Relaxed structures from a DFT study of Cu on Ge's site in GeSe (Pnma)

They can include metastable forms and reference structures, such as a clean host or a free molecule. Learned potentials proposed many of the starting structures, and made any amorphous part.

A periodic cell (CuGe23Se24, charge -2, net moment 1 μB), relaxed in HSE06:
48
Lattice="0 -3.7969 -9.0978 0 -11.3908 0 -10.9665 0 -4.5489" pbc="T T T"
Ge -9.74 -10.427 -13.04
Ge -9.737 -6.6 -13.035
Cu -10.481 -14.237 -12.705
Se -9.472 -12.263 -11.377
Se -9.297 -8.506 -11.41
Se -9.423 -4.758 -11.387
Ge -7.002 -12.287 -11.003
Ge -6.954 -4.651 -11.031
Ge -6.795 -8.48 -10.879
Se -7.152 -2.798 -9.294
Se -7.103 -10.403 -9.221
Se -7.05 -6.56 -9.232
Se -3.675 -8.598 -9.076
Se -3.421 -12.462 -9.042
Se -3.371 -4.752 -9.037
Ge -9.577 -10.395 -8.752
Ge -9.528 -6.584 -8.786
Ge -9.596 -2.82 -8.729
Ge -4.017 -10.563 -7.449
Ge -3.993 -6.652 -7.432
Ge -4.028 -2.932 -7.42
Se -9.32 -12.315 -7.071
Se -9.317 -8.476 -7.057
Se -9.31 -4.713 -7.033
Se -1.638 -10.469 -6.66
Se -1.63 -6.696 -6.619
Se -1.674 -2.918 -6.51
Ge -6.903 -4.683 -6.278
Ge -6.931 -12.147 -6.191
Ge -6.939 -8.586 -6.225
Ge -1.376 -12.358 -4.939
Ge -1.425 -8.579 -4.943
Ge -1.436 -4.844 -4.755
Se -7.732 -10.382 -4.646
Se -7.303 -6.602 -4.628
Se -7.304 -2.775 -4.625
Se -3.861 -12.38 -4.469
Se -3.913 -8.623 -4.471
Se -3.935 -4.831 -4.497
Ge -4.145 -6.732 -2.764
Ge -4.085 -2.924 -2.783
Ge -4.125 -10.52 -2.747
Se -1.584 -10.458 -2.394
Se -1.666 -6.704 -2.317
Se -1.613 -2.893 -2.346
Ge -1.247 -4.787 -0.721
Ge -0.925 -8.854 -0.565
Ge -0.872 -0.651 -0.579

A periodic cell (CuGe23Se24, charge -3), relaxed in HSE06:
48
Lattice="0 -3.7969 -9.0978 0 -11.3908 0 -10.9665 0 -4.5489" pbc="T T T"
Cu -10.016 -14.212 -12.958
Ge -9.816 -10.394 -12.975
Ge -9.821 -6.631 -12.974
Se -9.413 -12.281 -11.383
Se -9.401 -4.742 -11.382
Se -9.28 -8.509 -11.31
Ge -6.949 -12.287 -10.95
Ge -6.937 -4.67 -10.943
Ge -6.761 -8.488 -10.823
Se -7.077 -10.422 -9.171
Se -7.067 -6.561 -9.168
Se -7.198 -2.79 -9.233
Se -3.313 -12.48 -9.072
Se -3.778 -8.608 -9.081
Se -3.322 -4.734 -9.013
Ge -9.583 -10.387 -8.823
Ge -9.57 -6.588 -8.817
Ge -9.67 -2.813 -8.712
Ge -3.979 -10.637 -7.5
Ge -4.007 -6.593 -7.45
Ge -4.02 -2.907 -7.442
Se -9.352 -12.271 -7.053
Se -9.316 -8.505 -7.083
Se -9.383 -4.714 -7.037
Se -1.634 -10.473 -6.626
Se -1.668 -6.701 -6.605
Se -1.699 -2.921 -6.492
Ge -6.962 -4.674 -6.283
Ge -6.928 -12.192 -6.208
Ge -6.919 -8.546 -6.242
Ge -1.432 -12.403 -4.921
Ge -1.483 -8.56 -4.922
Se -7.577 -10.377 -4.641
Se -7.366 -6.601 -4.644
Se -4.077 -4.839 -4.62
Ge -1.557 -4.797 -4.638
Se -7.357 -2.768 -4.619
Se -3.917 -12.329 -4.447
Se -3.961 -8.666 -4.43
Ge -4.214 -2.948 -2.886
Ge -4.231 -6.705 -2.83
Ge -4.031 -10.529 -2.62
Se -1.465 -10.462 -2.39
Se -1.798 -6.692 -2.375
Se -1.784 -2.931 -2.427
Ge -1.396 -4.792 -0.799
Ge -0.621 -8.95 -0.564
Ge -0.512 -0.552 -0.587

A periodic cell (CuGe23Se24, charge +1), relaxed in DD-RSH-CAM:
48
Lattice="0 -3.7969 -9.0978 0 -11.3908 0 -10.9665 0 -4.5489" pbc="T T T"
Ge -9.636 -10.424 -13.076
Ge -9.717 -6.659 -13.059
Cu -9.238 -14.214 -12.529
Se -9.157 -8.526 -11.444
Se -9.309 -4.872 -11.36
Se -9.228 -12.166 -11.342
Ge -6.774 -12.221 -10.775
Ge -6.666 -8.469 -10.761
Ge -6.815 -4.722 -10.82
Ge -1.351 -4.785 -9.654
Se -7.208 -2.785 -9.175
Se -7.12 -10.333 -9.065
Se -7.093 -6.576 -9.095
Se -3.813 -12.427 -9.032
Se -3.811 -8.631 -9.025
Se -3.825 -4.841 -9.033
Ge -9.612 -10.376 -8.666
Ge -9.585 -6.615 -8.683
Ge -9.674 -2.787 -8.651
Ge -4.194 -10.551 -7.359
Ge -4.197 -6.755 -7.36
Ge -4.191 -2.947 -7.362
Se -9.319 -12.279 -6.997
Se -9.331 -8.484 -6.959
Se -9.343 -4.709 -7.007
Se -1.727 -2.865 -6.751
Se -1.736 -10.46 -6.723
Se -1.727 -6.681 -6.725
Ge -6.87 -12.271 -6.34
Ge -6.852 -8.497 -6.331
Ge -6.892 -4.662 -6.337
Ge -1.375 -12.363 -5.071
Ge -1.339 -4.753 -5.081
Ge -1.393 -8.563 -5.034
Se -7.222 -10.404 -4.757
Se -7.171 -6.586 -4.679
Se -7.241 -2.772 -4.69
Se -3.855 -12.392 -4.519
Se -3.872 -8.599 -4.505
Se -3.815 -4.792 -4.512
Ge -4.248 -6.696 -2.854
Ge -4.213 -2.904 -2.854
Ge -4.252 -10.507 -2.837
Se -1.769 -10.493 -2.234
Se -1.774 -6.693 -2.218
Se -1.744 -2.887 -2.22
Ge -1.344 -8.592 -0.563
Ge -1.338 -4.796 -0.561

A periodic cell (CuGe23Se24, net moment 1 μB), relaxed in DD-RSH-CAM:
48
Lattice="0 -3.7969 -9.0978 0 -11.3908 0 -10.9665 0 -4.5489" pbc="T T T"
Cu -9.123 -14.208 -12.547
Se -9.225 -8.52 -11.47
Se -9.301 -12.164 -11.353
Se -9.359 -4.861 -11.372
Ge -6.852 -12.218 -10.808
Ge -6.75 -8.483 -10.799
Ge -6.874 -4.742 -10.848
Ge -1.341 -12.368 -9.633
Ge -1.327 -8.571 -9.632
Ge -1.349 -4.775 -9.626
Se -7.212 -2.802 -9.203
Se -3.817 -12.396 -9.051
Se -7.143 -10.346 -9.083
Se -7.1 -6.597 -9.118
Se -3.828 -4.813 -9.053
Se -3.811 -8.602 -9.046
Ge -9.623 -10.393 -8.603
Ge -9.589 -6.628 -8.636
Ge -9.657 -2.811 -8.61
Ge -4.191 -10.517 -7.374
Ge -4.202 -6.723 -7.379
Ge -4.191 -2.917 -7.378
Se -9.283 -12.306 -6.952
Se -9.303 -4.723 -6.956
Se -9.311 -8.495 -6.911
Se -1.717 -10.45 -6.754
Se -1.721 -6.671 -6.753
Se -1.724 -2.862 -6.766
Ge -6.81 -12.287 -6.355
Ge -6.817 -8.493 -6.333
Ge -6.838 -4.68 -6.312
Ge -1.341 -12.354 -5.097
Ge -1.356 -8.555 -5.068
Ge -1.32 -4.752 -5.102
Se -7.114 -10.411 -4.764
Se -7.183 -2.778 -4.661
Se -7.14 -6.599 -4.647
Se -3.811 -12.392 -4.509
Se -3.82 -8.583 -4.492
Se -3.788 -4.793 -4.498
Ge -9.611 -6.631 -4.017
Ge -9.66 -2.833 -4.012
Ge -4.207 -10.502 -2.832
Ge -4.19 -6.694 -2.823
Ge -4.167 -2.905 -2.833
Se -1.72 -10.478 -2.215
Se -1.714 -6.675 -2.206
Se -1.69 -2.873 -2.208

A periodic cell (CuGe23Se24, charge -1), relaxed in DD-RSH-CAM:
48
Lattice="0 -3.7969 -9.0978 0 -11.3908 0 -10.9665 0 -4.5489" pbc="T T T"
Ge -9.662 -6.604 -13.103
Cu -8.954 -14.208 -12.571
Se -9.274 -8.51 -11.46
Se -9.383 -12.184 -11.352
Se -9.444 -4.817 -11.367
Ge -6.962 -4.743 -10.874
Ge -6.938 -12.22 -10.836
Ge -6.801 -8.484 -10.813
Ge -1.357 -12.37 -9.625
Ge -1.326 -8.561 -9.613
Ge -1.353 -4.762 -9.631
Se -7.208 -2.811 -9.212
Se -7.15 -10.352 -9.091
Se -3.815 -8.593 -9.056
Se -7.1 -6.596 -9.133
Se -3.823 -4.801 -9.072
Se -3.828 -12.385 -9.049
Ge -9.634 -10.4 -8.584
Ge -9.594 -6.638 -8.608
Ge -9.647 -2.811 -8.591
Ge -4.193 -10.501 -7.377
Ge -4.197 -6.704 -7.389
Ge -4.187 -2.914 -7.381
Se -9.272 -12.309 -6.922
Se -9.324 -8.508 -6.875
Se -9.3 -4.724 -6.926
Se -1.712 -10.462 -6.754
Se -1.703 -6.678 -6.766
Se -1.708 -2.874 -6.781
Ge -6.778 -12.307 -6.378
Ge -6.815 -8.475 -6.356
Ge -6.843 -4.682 -6.266
Ge -1.329 -12.376 -5.098
Ge -1.337 -8.565 -5.073
Ge -1.301 -4.762 -5.117
Se -6.976 -10.406 -4.782
Se -7.155 -6.608 -4.613
Se -7.194 -2.765 -4.621
Se -3.808 -12.414 -4.531
Se -3.802 -8.575 -4.505
Se -3.786 -4.801 -4.497
Ge -9.618 -6.635 -4.01
Ge -4.229 -10.512 -2.872
Ge -4.165 -6.698 -2.818
Ge -4.151 -2.913 -2.829
Se -1.728 -10.469 -2.221
Se -1.689 -6.669 -2.19
Se -1.67 -2.873 -2.201

A periodic cell (CuGe23Se24, charge -2, net moment 1 μB), relaxed in DD-RSH-CAM:
48
Lattice="0 -3.7969 -9.0978 0 -11.3908 0 -10.9665 0 -4.5489" pbc="T T T"
Ge -9.741 -10.43 -13.027
Ge -9.734 -6.596 -13.027
Cu -10.449 -14.233 -12.721
Se -9.453 -12.26 -11.356
Se -9.286 -8.506 -11.403
Se -9.406 -4.761 -11.367
Ge -6.982 -12.281 -10.981
Ge -6.933 -4.665 -11.012
Ge -6.774 -8.481 -10.863
Se -7.141 -2.8 -9.278
Se -7.083 -10.397 -9.194
Se -7.031 -6.569 -9.205
Se -3.471 -12.458 -9.058
Se -3.673 -8.598 -9.078
Se -3.415 -4.756 -9.054
Ge -9.575 -10.401 -8.754
Ge -9.524 -6.591 -8.785
Ge -9.601 -2.813 -8.722
Ge -4.03 -10.557 -7.448
Ge -4.009 -6.659 -7.431
Ge -4.054 -2.931 -7.423
Se -9.31 -12.313 -7.058
Se -9.304 -8.488 -7.037
Se -9.303 -4.712 -7.03
Se -1.643 -10.473 -6.666
Se -1.632 -6.684 -6.631
Se -1.685 -2.916 -6.532
Ge -6.89 -4.687 -6.274
Ge -6.902 -12.157 -6.204
Ge -6.907 -8.575 -6.225
Ge -1.379 -12.367 -4.942
Ge -1.42 -8.578 -4.948
Ge -1.433 -4.833 -4.763
Se -7.675 -10.384 -4.64
Se -7.29 -6.602 -4.618
Se -7.287 -2.775 -4.626
Se -3.88 -12.391 -4.49
Se -3.921 -8.612 -4.484
Se -3.943 -4.835 -4.503
Ge -4.164 -10.522 -2.774
Ge -4.168 -6.729 -2.768
Ge -4.104 -2.926 -2.79
Se -1.612 -10.45 -2.408
Se -1.67 -6.71 -2.318
Se -1.616 -2.883 -2.346
Ge -1.228 -4.785 -0.717
Ge -0.967 -8.821 -0.586
Ge -0.915 -0.68 -0.605

A periodic cell (CuGe23Se24, charge -3), relaxed in DD-RSH-CAM:
48
Lattice="0 -3.7969 -9.0978 0 -11.3908 0 -10.9665 0 -4.5489" pbc="T T T"
Ge -9.813 -10.395 -12.965
Ge -9.822 -6.626 -12.961
Cu -10.006 -14.209 -12.937
Se -9.404 -12.26 -11.348
Se -9.27 -8.506 -11.295
Se -9.401 -4.759 -11.339
Ge -6.939 -12.277 -10.934
Ge -6.928 -4.684 -10.937
Ge -6.745 -8.484 -10.815
Se -7.075 -10.407 -9.157
Se -7.064 -6.568 -9.156
Se -7.212 -2.797 -9.235
Se -3.326 -12.485 -9.087
Se -3.767 -8.608 -9.086
Se -3.332 -4.74 -9.025
Ge -9.591 -10.393 -8.811
Ge -9.574 -6.589 -8.798
Ge -9.686 -2.806 -8.693
Ge -3.996 -10.64 -7.505
Ge -4.017 -6.596 -7.447
Ge -4.027 -2.913 -7.442
Se -9.319 -8.514 -7.06
Se -9.362 -12.268 -7.025
Se -9.382 -4.707 -7.015
Se -1.633 -10.472 -6.65
Se -1.658 -6.708 -6.625
Se -1.686 -2.924 -6.512
Ge -6.936 -4.675 -6.29
Ge -6.908 -12.194 -6.214
Ge -6.897 -8.536 -6.238
Ge -1.424 -12.403 -4.937
Ge -1.473 -8.562 -4.933
Ge -1.543 -4.801 -4.657
Se -7.529 -10.375 -4.633
Se -7.357 -6.592 -4.634
Se -4.067 -4.843 -4.622
Se -7.359 -2.772 -4.628
Se -3.92 -12.332 -4.464
Se -3.963 -8.659 -4.445
Ge -4.23 -2.946 -2.894
Ge -4.25 -6.71 -2.828
Ge -4.067 -10.525 -2.639
Se -1.486 -10.464 -2.419
Se -1.801 -6.683 -2.385
Se -1.783 -2.939 -2.448
Ge -1.373 -4.787 -0.791
Ge -0.658 -8.944 -0.595
Ge -0.558 -0.554 -0.613

A periodic cell (CuGe23Se24, charge -1), relaxed in r2SCAN+rVV10 with forces of up to 0.14 eV/Å left:
48
Lattice="0 -3.7969 -9.0978 0 -11.3908 0 -10.9665 0 -4.5489" pbc="T T T"
Cu -8.963 -14.209 -12.574
Se -9.272 -8.508 -11.474
Se -9.382 -12.236 -11.412
Se -9.443 -4.766 -11.428
Ge -6.936 -12.25 -10.853
Ge -6.968 -4.719 -10.873
Ge -6.803 -8.482 -10.819
Ge -1.342 -12.378 -9.611
Ge -1.325 -8.561 -9.598
Ge -1.344 -4.753 -9.616
Se -7.188 -2.804 -9.188
Se -3.827 -12.393 -9.054
Se -7.15 -10.362 -9.116
Se -3.816 -8.594 -9.055
Se -7.108 -6.595 -9.135
Se -3.825 -4.799 -9.07
Ge -9.63 -10.407 -8.592
Ge -9.6 -6.634 -8.607
Ge -9.641 -2.812 -8.596
Ge -4.183 -10.506 -7.38
Ge -4.189 -6.706 -7.385
Ge -4.176 -2.914 -7.375
Se -9.282 -12.305 -6.916
Se -9.327 -8.513 -6.88
Se -9.304 -4.726 -6.927
Se -1.699 -6.677 -6.754
Se -1.693 -2.876 -6.774
Se -1.708 -10.466 -6.742
Ge -6.796 -12.289 -6.358
Ge -6.827 -8.477 -6.354
Ge -6.85 -4.678 -6.264
Ge -1.326 -12.38 -5.088
Ge -1.335 -8.564 -5.067
Ge -1.302 -4.761 -5.107
Se -7.049 -10.391 -4.752
Se -7.147 -6.608 -4.616
Se -7.183 -2.761 -4.616
Se -3.811 -12.412 -4.528
Se -3.808 -8.581 -4.506
Se -3.79 -4.8 -4.495
Ge -9.615 -6.637 -4.027
Ge -9.661 -2.803 -4.026
Ge -4.222 -10.512 -2.866
Ge -4.154 -6.702 -2.82
Ge -4.144 -2.91 -2.83
Se -1.727 -10.469 -2.208
Se -1.682 -6.672 -2.175
Se -1.67 -2.873 -2.185
